Relaxed structures: SnSSe

In SnSSe, every Sn atom was replaced by Ge, Zr or Hf. Each began in the structure of SnSSe, and the atoms and the lattice relaxed within its symmetry.

SnSSe (C2/m), relaxed in PBE+D3(BJ) (VASP):
{"group": "C2/m", "cell": {"a": 13.465, "b": 3.76, "c": 6.492, "beta": 118.57}, "sites": [["S", "4i", 0.1275, 0, 0.7936], ["Se", "4i", 0.1127, 0.5, 0.2831], ["Sn", "4i", 0.2486, 0, 0.2452]]}

SnSSe (C2/m), relaxed in PBE+D3 (GPAW):
{"group": "C2/m", "cell": {"a": 13.791, "b": 3.771, "c": 6.512, "beta": 117.9}, "sites": [["S", "4i", 0.1311, 0, 0.798], ["Se", "4i", 0.1172, 0.5, 0.2868], ["Sn", "4i", 0.2492, 0, 0.2457]]}

SnSSe (C2/m), relaxed in r2SCAN+rVV10 (VASP):
{"group": "C2/m", "cell": {"a": 13.795, "b": 3.751, "c": 6.477, "beta": 117.53}, "sites": [["S", "4i", 0.1324, 0, 0.8], ["Se", "4i", 0.1189, 0.5, 0.2893], ["Sn", "4i", 0.2492, 0, 0.2456]]}

SnSSe (C2/m), relaxed in LDA (CP2K):
{"group": "C2/m", "cell": {"a": 13.181, "b": 3.727, "c": 6.436, "beta": 118.86}, "sites": [["S", "4i", 0.126, 0, 0.7924], ["Se", "4i", 0.1117, 0.5, 0.2825], ["Sn", "4i", 0.2483, 0, 0.2451]]}

GeSSe (C2/m), relaxed in PBE+D3 (GPAW):
{"group": "C2/m", "cell": {"a": 13.517, "b": 3.534, "c": 6.095, "beta": 116.7}, "sites": [["Ge", "4i", 0.2492, 0, 0.2441], ["S", "4i", 0.1361, 0, 0.8042], ["Se", "4i", 0.1233, 0.5, 0.2915]]}

GeSSe (C2/m), relaxed in LDA (CP2K):
{"group": "C2/m", "cell": {"a": 13.008, "b": 3.48, "c": 6.003, "beta": 117.29}, "sites": [["Ge", "4i", 0.2486, 0, 0.2435], ["S", "4i", 0.1327, 0, 0.8005], ["Se", "4i", 0.1192, 0.5, 0.2884]]}

ZrSSe (C2/m), relaxed in PBE+D3(BJ) (VASP):
{"group": "C2/m", "cell": {"a": 13.344, "b": 3.689, "c": 6.375, "beta": 117.7}, "sites": [["S", "4i", 0.128, 0, 0.7961], ["Se", "4i", 0.1131, 0.5, 0.2846], ["Zr", "4i", 0.2485, 0.5, 0.7533]]}

HfSSe (C2/m), relaxed in r2SCAN+rVV10 (VASP):
{"group": "C2/m", "cell": {"a": 13.621, "b": 3.689, "c": 6.375, "beta": 116.93}, "sites": [["Hf", "4i", 0.2497, 0.5, 0.7545], ["S", "4i", 0.1342, 0, 0.8024], ["Se", "4i", 0.1195, 0.5, 0.2922]]}

ZrSSe (C2/m), held on the lattice of SnSSe, relaxed in PBE+D3(BJ) (VASP):
{"group": "C2/m", "cell": {"a": 13.469, "b": 3.759, "c": 6.491, "beta": 118.56}, "sites": [["S", "4i", 0.1306, 0, 0.7964], ["Se", "4i", 0.1158, 0.5, 0.2849], ["Zr", "4i", 0.2484, 0.5, 0.7534]]}
